Tetragonal BaSr3F4I4 from first principles

BaSr3F4I4 was built from BaFI (P4/nmm) by replacing 75% of the Ba by Sr in an ordered pattern.

Structure relaxed by PBE in the program Quantum ESPRESSO. Also run on that structure: the hybrid HSE06@PBE (GPAW) and PBEsol (VASP).

Computing times, on virtual CPUs of a shared server
Method | k-points | One run
PBE (Quantum ESPRESSO) | 4×4×4 | 2.6 min on 6 CPUs
PBEsol (VASP) | 4×4×4 | not given
HSE06@PBE (GPAW) | 2×2×2 | not given
One run is the wall time to compute the 12-atom cell from scratch, at fixed geometry with those k-points, plus any analysis of its bands, orbitals and charges, which differs between methods.

The cell's proportions changed by 25% as it relaxed. Spin-orbit coupling is left out of the properties listed below, though the crystal holds I. The formation energy's elemental references include the I2 molecule.

data_BaSr3F4I4
_symmetry_space_group_name_H-M 'I4mm'
_symmetry_Int_Tables_number 107
_cell_length_a 6.134
_cell_length_b 6.134
_cell_length_c 19.657
_cell_angle_alpha 90
_cell_angle_beta 90
_cell_angle_gamma 90
loop_
_atom_site_label
_atom_site_fract_x
_atom_site_fract_y
_atom_site_fract_z
F1 0.2576 0.2576 0.2478
I1 0 0 0.0985
I2 0 0 0.5944
I3 0 0.5 0.4072
Sr1 0 0.5 0.1799
Sr2 0 0 0.8168
Ba1 0 0 0.3247

Ba has 4 F at 2.70 and 4 I at 3.47 Å; Sr has 4 F at 2.50 to 2.55 and 4 I at 3.46 to 3.55 Å.

At 0 K, PBE finds no imaginary vibration at the zone centre.

Band gap (eV): PBE gives 4.28, HSE06@PBE gives 5.23, PBEsol gives 4.12
Formation energy (eV/atom): PBE gives −2.922
Volume per atom (Å³): PBE gives 30.81
Harmonic-mean electron mass (m_e): PBEsol gives 0.335

In PBE the gap is direct in this ordered cell; the valence edge is mainly I p.